Orthorhombic InNa7O4 from first principles

InNa7O4 was modelled from InCu7O4 (C2/m; itself made from Cu2O by substitution) by replacing Cu by Na.

PBE: plane-wave DFT (Quantum ESPRESSO), gave the structure
SevenNet-l3i5: machine-learned potential, relaxed for itself

Computing times, on virtual CPUs of a shared server
Method | k-points | One run
PBE (Quantum ESPRESSO) | 7×7×3 | 1.9 min on 6 CPUs
SevenNet-l3i5 | n/a | 1.3 s on 1 CPU
One run is the wall time to compute the 12-atom cell from scratch, at fixed geometry with those k-points, plus any analysis of its bands, orbitals and charges, which differs between methods.

An atom moved by 1.1 Å as the cell relaxed, so its bonds may not be those that it was built with. The cell's proportions changed by 110% as it relaxed. The density of states is a broadened average over interpolated bands, and can be 20% or more from the value at the Fermi level itself. The orbitals' densities at the program's own Fermi level add up to more than the PBE density of states. Two such values in three are over 10% too low, and some by half.

The crystal is orthorhombic (Cmmm). Its primitive cell in fractional coordinates:
a, b, c = 5.76, 5.76, 6.792 Å; α, β, γ = 90°, 90°, 107.62°
O 0.2697 0.2697 0.2692
O 0.7303 0.7303 0.7308
O 0.2697 0.2697 0.7308
O 0.7303 0.7303 0.2692
Na 0 0 0.5
Na 0 0.5 0.2542
Na 0.5 0 0.2542
Na 0.5 0.5 0
Na 0 0 0
Na 0 0.5 0.7458
Na 0.5 0 0.7458
In 0.5 0.5 0.5

Method | Formation energy (eV/atom) | Volume per atom (Å³) | Bulk modulus (GPa) | Density of states within 0.4 eV of E_F (states/eV per atom)
PBE | −0.987 | 17.90 | n/a | 0.28
SevenNet-l3i5 | −0.992 | 17.46 | 27 | n/a

It has no band gap in PBE.

At 0 K, SevenNet-l3i5 finds it unstable, with imaginary vibration at the zone centre (down to 83i cm⁻¹).